Relaxed structures from a DFT study of interstitial Ni in BN (F-43m)

They can include metastable forms and reference structures, such as a clean host or a free molecule. Learned potentials proposed many of the starting structures, and made any amorphous part.

A periodic cell (B64N64Ni, charge +4), relaxed in r2SCAN with forces of up to 0.15 eV/Å left:
129
Lattice="-7.2194 0 7.2194 0 7.2194 7.2194 -7.2194 7.2194 0" pbc="T T T"
B -3.59 3.589 0.021
B -5.434 5.436 0.021
B -1.783 0.022 1.768
B -3.598 1.815 1.787
B -5.415 3.61 1.807
B -1.807 3.595 1.799
B -7.21 5.426 1.788
B -3.611 5.414 1.819
B -5.429 7.218 1.798
N -2.711 2.704 2.696
N -4.516 4.509 2.7
N -6.321 6.314 2.695
N -8.122 8.121 2.688
B -3.553 0.059 3.559
B -5.416 1.816 3.609
B -1.817 1.799 3.58
B -7.21 3.609 3.609
B -3.614 3.61 3.605
B -0.056 3.561 3.555
B -5.415 5.41 3.605
B -1.816 5.405 3.611
B -8.967 5.471 3.559
B -7.226 7.207 3.58
B -3.619 7.21 3.612
B -5.464 8.969 3.553
N -4.515 2.705 4.503
N -6.32 4.509 4.503
N -2.711 4.505 4.508
N -8.123 6.319 4.505
N -4.52 6.314 4.508
N -9.925 8.122 4.505
N -6.348 8.092 4.51
N -8.152 9.896 4.51
B -5.449 0.033 5.43
B -7.22 1.805 5.418
B -3.622 1.811 5.407
B -8.993 3.575 5.431
B -5.417 3.608 5.407
B -1.833 3.601 5.415
B -7.213 5.403 5.407
B -3.615 5.41 5.406
B -9.005 7.239 5.407
B -5.424 7.192 5.415
B -1.809 7.215 5.415
B -7.3 8.943 5.407
B -3.621 8.987 5.445
B -5.806 10.437 5.374
B -7.258 12.623 5.445
B -10.698 5.538 5.573
N -6.32 2.705 6.308
N -8.126 4.51 6.313
N -4.515 4.51 6.31
N -6.326 6.305 6.316
N -2.709 6.316 6.309
N -11.734 8.118 6.313
N -8.141 8.104 6.33
N -4.531 8.101 6.331
N -9.939 9.918 6.316
N -8.144 11.713 6.331
N -9.862 6.382 6.352
N -6.41 9.834 6.443
B -5.428 1.803 7.207
B -7.221 3.598 7.208
B -3.62 3.608 7.2
B -8.995 5.408 7.247
B -5.416 5.405 7.2
B -1.802 5.427 7.2
B -10.837 7.249 7.247
B -7.221 7.201 7.226
B -3.599 7.222 7.201
B -9.044 9.023 7.226
B -5.418 8.982 7.263
B -7.262 10.826 7.264
N -8.127 2.705 8.107
N -9.916 4.519 8.13
N -6.32 4.508 8.114
N -11.725 6.328 8.13
N -8.118 6.311 8.132
N -4.508 6.323 8.105
N -13.54 8.117 8.107
N -9.934 8.126 8.132
N -6.327 8.107 8.137
N -2.705 8.125 8.103
N -11.736 9.924 8.113
N -8.138 9.917 8.137
N -4.514 9.926 8.113
N -9.921 11.736 8.105
N -6.317 11.73 8.113
N -8.118 13.539 8.103
B -3.538 5.486 8.928
B -7.233 1.792 8.992
B -5.441 3.585 8.973
B -7.236 5.394 9.003
B -9.032 7.212 9.036
B -5.397 7.262 8.979
B -10.851 9.008 9.003
B -7.225 9.02 9.045
B -8.984 10.848 8.981
N -8.122 4.504 9.921
N -9.929 6.316 9.933
N -6.342 6.335 9.899
N -11.741 8.121 9.921
N -8.129 8.116 9.938
N -4.506 8.127 9.913
N -13.545 9.918 9.904
N -9.909 9.903 9.899
N -6.318 9.926 9.924
N -8.118 11.738 9.914
N -11.708 11.756 9.861
N -9.908 13.556 9.898
B -5.291 5.69 10.564
B -10.561 10.948 10.568
B -7.241 7.233 10.847
B -9.012 9.004 10.848
N -8.117 6.3 11.731
N -9.944 8.127 11.732
N -6.323 8.121 11.725
N -8.123 9.921 11.726
N -9.883 11.727 11.714
N -11.739 13.583 11.71
N -11.912 9.796 11.848
N -13.67 11.55 11.85
Ni -11.831 11.637 11.797
N -8.126 8.119 13.523
N -9.94 9.927 13.523
N -13.536 13.523 13.522
N -11.604 11.859 13.636
B -7.226 7.225 14.429
B -9.019 9.018 14.43

A periodic cell (B64N64Ni, charge +4, net moment 2 μB), relaxed in r2SCAN with forces of up to 0.18 eV/Å left:
129
Lattice="-7.2194 0 7.2194 0 7.2194 7.2194 -7.2194 7.2194 0" pbc="T T T"
B -3.585 3.597 0.016
B -5.43 5.444 0.019
B -0.018 1.787 1.778
B -1.809 3.598 1.793
B -5.428 7.213 1.793
N -2.712 2.707 2.696
N -4.514 4.511 2.701
N -6.321 6.31 2.696
N -8.129 8.115 2.694
B -0.066 3.564 3.55
B -5.458 8.95 3.548
B -3.577 0.049 3.576
B -5.417 1.817 3.599
B -1.821 1.797 3.585
B -3.615 3.608 3.596
B -8.994 5.439 3.58
B -5.419 5.408 3.596
B -1.814 5.408 3.604
B -7.231 7.2 3.586
B -3.614 7.205 3.603
N -4.515 2.707 4.51
N -6.32 4.509 4.51
N -2.712 4.506 4.51
N -8.124 6.316 4.506
N -4.518 6.31 4.509
N -9.924 8.128 4.506
N -6.34 8.094 4.498
N -8.15 9.902 4.501
B -5.769 10.465 5.285
B -5.442 0.04 5.426
B -3.616 1.812 5.407
B -8.996 3.584 5.431
B -5.418 3.608 5.403
B -1.828 3.603 5.409
B -7.216 5.409 5.406
B -3.616 5.408 5.403
B -0.046 5.405 5.441
B -8.998 7.246 5.401
B -5.421 7.196 5.407
B -1.809 7.209 5.412
B -7.287 8.955 5.388
B -3.608 8.975 5.435
B -10.683 5.562 5.583
N -6.321 2.706 6.317
N -8.12 4.509 6.32
N -4.516 4.509 6.318
N -6.321 6.31 6.317
N -2.712 6.311 6.316
N -11.736 8.127 6.321
N -8.127 8.116 6.322
N -4.521 8.104 6.323
N -9.935 9.924 6.319
N -8.144 11.719 6.331
N -9.848 6.396 6.362
N -6.371 9.861 6.376
B -5.425 1.805 7.212
B -7.221 3.601 7.211
B -3.618 3.608 7.21
B -8.985 5.417 7.244
B -5.416 5.408 7.207
B -1.813 5.416 7.212
B -7.214 7.212 7.216
B -3.606 7.213 7.208
B -0.011 7.219 7.21
B -10.829 7.259 7.244
B -9.032 9.03 7.217
B -5.408 8.993 7.235
B -1.806 9.014 7.213
B -7.25 10.832 7.237
N -8.13 2.701 8.112
N -9.911 4.522 8.129
N -6.322 4.508 8.121
N -11.723 6.334 8.131
N -8.114 6.319 8.131
N -4.512 6.318 8.119
N -13.545 8.113 8.112
N -9.925 8.129 8.13
N -6.317 8.121 8.122
N -2.711 8.12 8.112
N -11.738 9.924 8.124
N -8.126 9.926 8.125
N -4.513 9.932 8.106
N -9.928 11.73 8.122
N -6.315 11.73 8.108
N -8.124 13.533 8.113
B -5.446 3.585 8.992
B -10.827 5.416 9.026
B -7.236 5.404 9.001
B -3.571 5.45 8.98
B -9.025 7.217 9.026
B -1.798 7.226 9.002
B -5.404 7.255 8.986
B -10.84 9.004 9.002
B -7.22 9.025 9.024
B -3.606 9.032 9.006
B -9.004 10.832 8.999
B -5.415 10.831 9.013
B -7.219 12.636 9.01
N -8.131 4.508 9.914
N -9.926 6.314 9.931
N -6.35 6.352 9.891
N -11.737 8.104 9.912
N -8.123 8.12 9.932
N -4.51 8.135 9.911
N -13.554 9.908 9.908
N -9.899 9.89 9.894
N -6.317 9.93 9.921
N -11.734 11.741 9.889
N -8.119 11.731 9.917
N -9.923 13.543 9.918
B -5.395 5.625 10.638
B -10.692 10.76 10.704
B -7.241 7.238 10.838
B -9.007 9 10.835
B -7.215 10.828 10.82
N -8.122 6.307 11.732
N -9.93 8.113 11.733
N -6.326 8.131 11.729
N -11.79 9.806 11.734
N -8.12 9.921 11.731
N -9.868 11.717 11.726
N -11.739 13.627 11.715
N -13.666 11.624 11.784
Ni -11.81 11.7 11.852
B -7.221 9.026 12.632
N -8.126 8.118 13.53
N -9.936 9.922 13.526
N -13.538 13.529 13.524
N -11.592 11.884 13.657

A periodic cell (B64N64Ni), relaxed in r2SCAN with forces of up to 0.24 eV/Å left:
129
Lattice="-7.2194 0 7.2194 0 7.2194 7.2194 -7.2194 7.2194 0" pbc="T T T"
B -3.604 3.577 0.034
B -5.413 5.41 0.009
B -1.803 0.005 1.798
B -1.806 3.597 1.819
B -3.614 5.407 1.813
B -5.423 7.208 1.81
B -7.233 9.007 1.817
N -2.715 2.702 2.713
N -4.519 4.507 2.711
N -6.322 6.309 2.714
N -8.127 8.115 2.714
B -3.678 0.101 3.601
B -7.219 3.595 3.623
B -3.618 3.604 3.616
B -0.014 3.601 3.611
B -5.42 5.408 3.618
B -1.813 5.412 3.615
B -7.216 7.222 3.619
B -3.617 7.214 3.615
B -9.032 9.02 3.615
B -5.438 9.002 3.611
B -8.92 5.397 3.667
N -4.523 2.703 4.515
N -6.321 4.505 4.522
N -2.715 4.508 4.515
N -8.095 6.333 4.532
N -4.518 6.312 4.516
N -9.943 8.125 4.517
N -6.322 8.117 4.517
N -8.131 9.923 4.515
B -5.467 0.041 5.444
B -3.623 1.801 5.424
B -5.421 3.6 5.424
B -1.813 3.606 5.418
B -7.207 5.406 5.442
B -3.617 5.409 5.42
B -0.017 5.417 5.431
B -9.03 7.218 5.422
B -5.418 7.217 5.421
B -1.811 7.215 5.423
B -7.225 9.025 5.418
B -3.607 9.014 5.423
B -8.937 3.522 5.494
B -10.634 5.258 5.635
N -6.318 2.696 6.327
N -4.52 4.506 6.32
N -6.317 6.318 6.325
N -2.715 6.313 6.318
N -11.74 8.119 6.329
N -8.128 8.125 6.318
N -4.517 8.122 6.318
N -9.935 9.921 6.316
N -6.319 9.933 6.312
N -8.131 11.729 6.319
N -8.074 4.491 6.373
N -9.901 6.325 6.369
B -7.209 3.596 7.241
B -3.62 3.594 7.215
B -5.428 5.407 7.221
B -1.805 5.412 7.218
B -10.835 7.216 7.231
B -7.226 7.221 7.222
B -3.615 7.221 7.22
B -12.639 9.006 7.219
B -9.032 9.023 7.221
B -5.422 9.027 7.218
B -1.807 9.002 7.239
B -7.224 10.83 7.221
B -7.226 14.426 7.23
B -8.994 5.405 7.258
N -8.124 2.693 8.137
N -9.921 4.5 8.138
N -6.336 4.5 8.114
N -11.735 6.31 8.128
N -8.124 6.318 8.131
N -4.529 6.32 8.108
N -13.544 8.109 8.129
N -9.934 8.117 8.122
N -6.33 8.129 8.114
N -2.712 8.12 8.121
N -11.747 9.896 8.1
N -8.132 9.929 8.122
N -4.518 9.922 8.126
N -9.924 11.721 8.103
N -6.321 11.729 8.124
N -8.122 13.53 8.123
B -3.618 5.402 8.944
B -5.466 3.57 8.979
B -7.238 5.412 9.016
B -9.034 7.219 9.029
B -5.434 7.23 9.014
B -10.841 9.002 9.009
B -7.232 9.029 9.024
B -3.62 9.03 9.017
B -9.033 10.83 9.029
B -5.422 10.827 9.028
B -7.221 12.629 9.027
N -11.801 11.633 9.772
N -8.129 4.508 9.931
N -9.934 6.314 9.929
N -6.376 6.335 9.891
N -11.741 8.111 9.926
N -8.141 8.129 9.924
N -4.539 8.165 9.891
N -13.558 9.906 9.925
N -9.931 9.903 9.916
N -6.329 9.931 9.925
N -8.115 11.72 9.935
N -9.906 13.585 9.861
B -10.937 10.686 10.719
B -7.251 7.242 10.832
B -9.028 9.019 10.84
B -5.441 9.036 10.831
B -5.574 5.505 10.858
Ni -10.899 12.495 11.091
N -8.133 6.317 11.734
N -9.933 8.117 11.735
N -6.365 8.157 11.74
N -11.75 9.9 11.726
N -8.102 9.893 11.746
N -13.565 11.738 11.739
N -11.96 13.763 11.654
N -9.671 11.678 11.95
B -7.226 9.017 12.644
B -12.627 10.838 12.63
N -8.127 8.109 13.547
N -9.918 9.889 13.568
N -11.714 11.701 13.578
N -13.549 13.532 13.553

A periodic cell (B64N64Ni, charge -2), relaxed in r2SCAN with forces of up to 0.20 eV/Å left:
129
Lattice="-7.2194 0 7.2194 0 7.2194 7.2194 -7.2194 7.2194 0" pbc="T T T"
B -3.604 3.603 0.024
B -5.445 5.418 0.037
B -0.011 1.807 1.817
B -1.81 3.612 1.831
B -3.605 5.408 1.822
B -5.423 7.22 1.819
N -2.715 2.699 2.719
N -4.524 4.508 2.716
N -6.326 6.316 2.715
N -8.133 8.117 2.715
B -1.821 1.801 3.619
B -3.618 3.605 3.613
B -0.006 3.621 3.614
B -5.426 5.407 3.615
B -7.237 7.21 3.624
B -3.609 7.216 3.609
B -5.421 9.022 3.618
N -4.524 2.709 4.513
N -6.324 4.505 4.51
N -2.715 4.512 4.514
N -8.136 6.299 4.523
N -4.52 6.313 4.512
N -9.947 8.132 4.512
N -6.327 8.116 4.515
N -8.129 9.928 4.514
B -5.464 0.055 5.427
B -3.627 1.803 5.422
B -5.428 3.605 5.419
B -1.811 3.608 5.416
B -7.234 5.398 5.433
B -3.618 5.412 5.415
B -0.004 5.424 5.422
B -9.063 7.218 5.442
B -5.429 7.213 5.423
B -1.806 7.219 5.416
B -7.228 9.021 5.422
B -3.607 9.012 5.423
B -10.581 5.191 6.002
N -6.323 2.706 6.326
N -8.091 4.46 6.3
N -4.521 4.51 6.314
N -6.329 6.311 6.316
N -2.714 6.315 6.314
N -11.757 8.149 6.336
N -8.128 8.129 6.312
N -4.519 8.115 6.313
N -9.936 9.928 6.314
N -6.323 9.926 6.31
N -8.127 11.733 6.315
N -9.929 6.468 6.432
B -9.307 5.134 6.958
B -5.425 1.814 7.226
B -7.223 3.618 7.226
B -3.619 3.605 7.217
B -5.436 5.414 7.218
B -1.806 5.414 7.216
B -7.251 7.201 7.246
B -3.62 7.221 7.218
B -0.01 7.22 7.226
B -9.031 9.015 7.217
B -5.419 9.023 7.224
B -1.815 9.012 7.228
B -7.218 10.827 7.215
B -10.835 7.265 7.258
N -8.128 2.704 8.133
N -6.33 4.514 8.117
N -11.744 6.326 8.147
N -4.525 6.321 8.104
N -13.548 8.125 8.133
N -9.936 8.141 8.137
N -6.317 8.136 8.106
N -2.714 8.118 8.122
N -11.743 9.926 8.118
N -8.119 9.921 8.103
N -4.523 9.903 8.131
N -9.925 11.725 8.102
N -6.333 11.733 8.132
N -8.125 13.536 8.118
N -9.952 4.466 8.199
N -8.077 6.37 8.169
B -5.427 3.619 9.015
B -3.618 5.413 8.99
B -7.254 5.455 8.995
B -8.999 7.201 9
B -5.434 7.234 9.01
B -1.815 7.216 9.02
B -10.826 9.009 9.01
B -7.22 9.018 9.016
B -3.626 9.031 9.016
B -9.014 10.811 9.001
B -5.416 10.821 9.022
B -7.211 12.626 9.014
N -8.125 4.516 9.933
N -9.928 6.317 9.931
N -6.357 6.33 9.892
N -11.739 8.12 9.931
N -8.125 8.125 9.923
N -4.526 8.165 9.885
N -13.543 9.929 9.933
N -9.918 9.864 9.865
N -6.316 9.926 9.916
N -11.743 11.723 9.857
N -8.071 11.716 9.868
N -9.929 13.539 9.876
B -9.026 5.417 10.826
B -5.504 5.495 10.827
B -7.232 7.237 10.819
B -3.68 7.288 10.827
B -9.003 9.001 10.815
B -5.433 9.033 10.824
B -10.763 10.722 10.799
B -7.21 10.805 10.82
B -8.952 12.564 10.804
N -9.623 11.416 11.53
Ni -10.871 12.527 11.553
N -11.987 13.804 11.604
N -8.127 6.321 11.732
N -9.926 8.114 11.728
N -6.361 8.163 11.74
N -11.727 9.912 11.734
N -8.073 9.859 11.724
N -13.551 11.746 11.735
B -7.219 9.019 12.63
B -8.971 10.755 12.634
B -12.626 10.854 12.649
N -8.126 8.117 13.543
N -9.924 9.879 13.545
N -13.554 13.548 13.551
N -11.822 11.691 13.678

A periodic cell (B64N64Ni, charge -1, net moment 1 μB), relaxed in r2SCAN with forces of up to 0.27 eV/Å left:
129
Lattice="-7.2194 0 7.2194 0 7.2194 7.2194 -7.2194 7.2194 0" pbc="T T T"
B -3.606 3.595 0.027
B -5.45 5.414 0.038
B -1.809 3.601 1.827
B -3.617 5.409 1.824
B -5.427 7.219 1.821
B -7.229 9.02 1.817
N -2.715 2.699 2.716
N -4.523 4.506 2.714
N -6.327 6.314 2.713
N -8.131 8.115 2.713
B -3.62 3.602 3.614
B -5.427 5.407 3.614
B -1.809 5.411 3.616
B -7.231 7.211 3.618
B -3.615 7.218 3.615
B -9.036 9.014 3.617
B -5.419 9.023 3.617
B -7.223 10.828 3.617
N -4.524 2.703 4.514
N -6.325 4.502 4.511
N -2.716 4.506 4.515
N -8.127 6.298 4.515
N -4.521 6.312 4.513
N -9.949 8.12 4.516
N -6.324 8.117 4.513
N -8.129 9.921 4.513
B -5.476 0.049 5.431
B -3.627 1.796 5.423
B -8.987 3.56 5.437
B -5.427 3.601 5.418
B -7.229 5.4 5.424
B -3.618 5.41 5.416
B -0.006 5.419 5.424
B -9.056 7.196 5.428
B -5.424 7.216 5.418
B -1.809 7.218 5.419
B -7.226 9.018 5.417
B -3.608 9.019 5.424
B -9.03 10.822 5.416
B -10.699 5.273 5.912
N -6.324 2.704 6.325
N -8.11 4.499 6.333
N -4.52 4.505 6.313
N -6.326 6.31 6.313
N -2.715 6.312 6.314
N -11.75 8.129 6.333
N -8.132 8.114 6.309
N -4.519 8.118 6.314
N -9.937 9.92 6.312
N -6.322 9.925 6.308
N -8.128 11.728 6.314
N -9.897 6.375 6.453
B -5.425 1.804 7.228
B -7.221 3.607 7.228
B -3.619 3.598 7.216
B -9.022 5.4 7.247
B -5.428 5.408 7.216
B -1.806 5.411 7.216
B -7.233 7.211 7.216
B -3.617 7.22 7.216
B -0.013 7.217 7.227
B -9.035 9.013 7.213
B -5.419 9.025 7.216
B -1.814 9.014 7.228
B -7.22 10.826 7.214
B -10.842 7.242 7.258
N -8.128 2.701 8.133
N -6.327 4.506 8.118
N -11.749 6.321 8.15
N -8.122 6.307 8.132
N -4.527 6.318 8.101
N -13.549 8.12 8.133
N -9.937 8.124 8.132
N -6.33 8.122 8.103
N -2.714 8.12 8.118
N -11.743 9.917 8.115
N -8.123 9.915 8.101
N -4.515 9.914 8.131
N -9.926 11.719 8.099
N -6.332 11.729 8.132
N -8.125 13.534 8.116
N -9.926 4.5 8.166
B -5.424 3.605 9.017
B -7.237 5.415 9.014
B -3.618 5.408 8.979
B -9.03 7.213 9.025
B -5.434 7.227 9.004
B -1.813 7.217 9.016
B -10.833 9.006 9.011
B -7.226 9.019 9.013
B -3.623 9.03 9.014
B -9.018 10.81 9.001
B -5.421 10.822 9.024
B -7.214 12.624 9.012
N -8.126 4.508 9.935
N -9.932 6.314 9.934
N -6.374 6.327 9.876
N -11.74 8.118 9.933
N -8.13 8.115 9.915
N -4.533 8.167 9.876
N -13.543 9.923 9.932
N -9.92 9.865 9.868
N -6.322 9.922 9.915
N -11.75 11.715 9.853
N -8.074 11.712 9.869
N -9.923 13.542 9.857
B -5.518 5.485 10.819
B -7.239 7.233 10.823
B -3.69 7.305 10.819
B -9.012 9.006 10.822
B -5.439 9.032 10.824
B -10.767 10.723 10.803
B -7.215 10.804 10.822
B -8.935 12.56 10.803
Ni -10.836 12.609 11.449
N -9.637 11.429 11.552
N -12.018 13.812 11.589
N -8.129 6.318 11.732
N -9.928 8.116 11.731
N -6.371 8.164 11.738
N -11.725 9.918 11.735
N -8.082 9.874 11.738
N -13.55 11.742 11.735
B -7.227 9.02 12.633
B -12.624 10.849 12.647
N -8.131 8.117 13.543
N -9.927 9.902 13.552
N -13.556 13.542 13.553
N -11.801 11.688 13.673

A periodic cell (B64N64Ni, charge +3, net moment 1 μB), relaxed in r2SCAN with forces of up to 0.24 eV/Å left:
129
Lattice="-7.2194 0 7.2194 0 7.2194 7.2194 -7.2194 7.2194 0" pbc="T T T"
B -3.586 3.598 0.018
B -5.43 5.443 0.022
B -0.018 1.786 1.777
B -5.414 3.612 1.801
B -1.809 3.596 1.796
B -3.609 5.415 1.813
B -5.43 7.214 1.797
N -2.712 2.707 2.694
N -4.514 4.511 2.697
N -6.321 6.31 2.694
N -8.128 8.116 2.692
B -5.459 8.95 3.55
B -3.576 0.051 3.576
B -5.417 1.818 3.605
B -1.822 1.797 3.586
B -7.214 3.609 3.606
B -3.615 3.61 3.604
B -0.066 3.564 3.551
B -8.994 5.439 3.581
B -5.417 5.408 3.603
B -1.814 5.408 3.61
B -7.231 7.2 3.588
B -3.614 7.205 3.609
N -4.514 2.706 4.505
N -6.321 4.51 4.505
N -2.711 4.506 4.506
N -8.124 6.315 4.502
N -4.517 6.311 4.505
N -9.924 8.128 4.503
N -6.341 8.094 4.496
N -8.15 9.901 4.499
B -5.77 10.459 5.289
B -5.443 0.041 5.428
B -7.221 1.807 5.418
B -3.617 1.813 5.41
B -8.996 3.584 5.432
B -5.418 3.608 5.408
B -1.828 3.603 5.413
B -7.215 5.407 5.408
B -3.615 5.408 5.409
B -0.045 5.404 5.444
B -8.999 7.245 5.402
B -5.42 7.195 5.41
B -1.809 7.21 5.417
B -7.287 8.954 5.39
B -3.61 8.975 5.438
B -10.688 5.561 5.583
N -6.321 2.707 6.313
N -8.121 4.509 6.317
N -4.516 4.508 6.312
N -6.322 6.309 6.313
N -2.712 6.31 6.312
N -11.736 8.127 6.318
N -8.128 8.115 6.319
N -4.521 8.102 6.322
N -9.935 9.923 6.315
N -8.144 11.719 6.33
N -9.848 6.396 6.359
N -6.37 9.859 6.38
B -5.427 1.806 7.215
B -7.221 3.6 7.213
B -3.619 3.609 7.21
B -8.987 5.415 7.246
B -5.415 5.407 7.207
B -1.812 5.418 7.214
B -7.214 7.211 7.219
B -3.604 7.213 7.209
B -0.012 7.219 7.213
B -10.831 7.258 7.246
B -9.033 9.03 7.22
B -5.407 8.992 7.24
B -1.806 9.013 7.215
B -7.25 10.832 7.242
N -8.129 2.701 8.108
N -9.911 4.521 8.128
N -6.321 4.509 8.117
N -11.724 6.334 8.129
N -8.113 6.318 8.128
N -4.512 6.317 8.116
N -13.544 8.114 8.108
N -9.925 8.129 8.128
N -6.317 8.118 8.122
N -2.711 8.119 8.109
N -11.738 9.925 8.12
N -8.127 9.925 8.124
N -4.513 9.932 8.104
N -9.929 11.729 8.119
N -6.316 11.73 8.106
N -8.125 13.533 8.11
B -5.445 3.586 8.991
B -7.236 5.403 9.002
B -3.568 5.453 8.976
B -9.026 7.217 9.033
B -1.797 7.227 9.003
B -5.402 7.256 8.987
B -10.842 9.004 9.003
B -7.219 9.026 9.03
B -3.604 9.033 9.008
B -9.002 10.834 9.001
B -7.218 12.637 9.013
N -8.129 4.507 9.913
N -9.926 6.314 9.927
N -6.348 6.349 9.89
N -11.737 8.107 9.91
N -8.123 8.119 9.93
N -4.509 8.135 9.909
N -13.553 9.91 9.906
N -9.901 9.891 9.892
N -6.317 9.929 9.918
N -11.733 11.741 9.887
N -8.12 11.731 9.914
N -9.923 13.543 9.914
B -5.381 5.634 10.631
B -10.685 10.772 10.699
B -7.24 7.238 10.843
B -9.007 9 10.84
N -8.121 6.306 11.73
N -9.931 8.114 11.729
N -6.327 8.13 11.726
N -11.798 9.805 11.74
N -8.121 9.921 11.728
N -9.871 11.716 11.721
N -11.738 13.626 11.713
N -13.667 11.615 11.791
Ni -11.817 11.697 11.849
N -8.127 8.118 13.526
N -9.937 9.924 13.524
N -13.537 13.528 13.522
N -11.594 11.884 13.654

A periodic cell (B64N64Ni), relaxed in r2SCAN with forces of up to 0.22 eV/Å left:
129
Lattice="-7.2194 0 7.2194 0 7.2194 7.2194 -7.2194 7.2194 0" pbc="T T T"
B -1.805 1.806 0.002
B -0.05 0.052 0.051
B -3.559 3.56 0.051
B -5.419 5.421 0.121
B -1.806 0.001 1.808
B -3.61 1.805 1.807
B 0 1.806 1.807
B -5.411 3.601 1.815
B -1.804 3.611 1.807
B -7.23 5.419 1.816
B -3.6 5.412 1.815
B -5.418 7.231 1.816
N -2.707 2.708 2.707
N -4.511 4.512 2.709
N -6.318 6.319 2.709
N -8.123 8.123 2.707
B -3.566 0.045 3.566
B -5.412 1.816 3.6
B -1.805 1.806 3.611
B -7.219 3.611 3.61
B -3.608 3.609 3.61
B -0.045 3.566 3.564
B -9.015 5.419 3.601
B -5.414 5.416 3.611
B -1.814 5.412 3.6
B -7.221 7.222 3.61
B -3.61 7.22 3.61
B -5.417 9.015 3.6
N -4.511 2.711 4.51
N -6.317 4.513 4.511
N -2.709 4.513 4.511
N -8.12 6.319 4.511
N -4.512 6.318 4.511
N -9.909 8.141 4.507
N -6.318 8.12 4.511
N -8.14 9.91 4.507
B -5.417 0.119 5.413
B -7.23 1.816 5.418
B -3.6 1.815 5.412
B -9.014 3.599 5.419
B -5.415 3.611 5.415
B -1.814 3.601 5.412
B -10.711 5.403 5.424
B -7.219 5.415 5.415
B -3.611 5.415 5.416
B -0.118 5.424 5.42
B -9.016 7.229 5.412
B -5.415 7.219 5.415
B -1.815 7.232 5.419
B -7.229 9.017 5.412
B -3.598 9.015 5.419
B -5.408 10.711 5.414
N -6.318 2.711 6.317
N -8.119 4.512 6.317
N -4.512 4.513 6.316
N -9.904 6.326 6.326
N -6.318 6.318 6.316
N -2.709 6.319 6.317
N -11.722 8.146 6.325
N -8.121 8.122 6.317
N -4.511 8.12 6.317
N -9.927 9.929 6.317
N -6.325 9.905 6.325
N -8.144 11.724 6.325
B -5.418 1.815 7.23
B -7.221 3.609 7.222
B -3.61 3.611 7.22
B -9.015 5.412 7.231
B -5.415 5.416 7.22
B -1.815 5.419 7.231
B -10.828 7.221 7.221
B -7.219 7.221 7.22
B -3.608 7.222 7.222
B -9.024 9.026 7.22
B -5.41 9.016 7.23
B -7.22 10.83 7.22
N -8.122 2.708 8.122
N -9.907 4.508 8.142
N -6.318 4.512 8.118
N -11.722 6.329 8.145
N -8.121 6.319 8.12
N -4.511 6.319 8.119
N -13.542 8.143 8.141
N -9.926 8.123 8.121
N -6.318 8.123 8.12
N -2.707 8.123 8.122
N -11.73 9.928 8.12
N -8.121 9.928 8.12
N -4.507 9.909 8.141
N -9.927 11.731 8.12
N -6.327 11.723 8.145
N -8.142 13.543 8.141
B -5.417 3.601 9.016
B -7.23 5.413 9.016
B -3.6 5.419 9.016
B -9.024 7.221 9.024
B -5.412 7.231 9.016
B -10.829 9.025 9.024
B -7.219 9.026 9.024
B -9.024 10.83 9.024
N -8.14 4.508 9.907
N -9.927 6.32 9.926
N -6.328 6.329 9.902
N -11.73 8.122 9.926
N -8.123 8.124 9.924
N -4.508 8.142 9.907
N -13.541 9.908 9.907
N -9.925 9.927 9.924
N -6.318 9.929 9.926
N -11.721 11.722 9.902
N -8.121 11.731 9.927
N -9.909 13.542 9.908
B -5.417 5.414 10.713
B -7.222 7.223 10.828
B -9.024 9.025 10.829
B -10.827 10.828 10.827
N -13.641 11.622 11.604
N -11.629 13.651 11.609
N -8.146 6.33 11.721
N -9.927 8.122 11.729
N -6.329 8.148 11.72
N -11.719 9.902 11.719
N -8.121 9.929 11.729
N -9.902 11.721 11.72
Ni -12.636 12.631 12.65
N -8.141 8.143 13.542
N -9.906 9.907 13.541
N -11.602 11.61 13.643
N -13.657 13.661 13.649
